Relaxed structures: Ta2O5

The crystal structure of Ta2O5 was changed from Cm to P2/m, Pmmn, I4/mmm or C2/c. The composition was held, and the atoms and the lattice relaxed within each structure's symmetry.

Ta2O5 (I4/mmm), unstable to distortion according to a learned potential, relaxed in r2SCAN (VASP):
{"group": "I4/mmm", "cell": {"a": 5.26, "c": 9.56}, "sites": [["O", "2a", 0, 0, 0], ["O", "8f", 0.25, 0.25, 0.25], ["Ta", "4e", 0, 0, 0.1974]]}
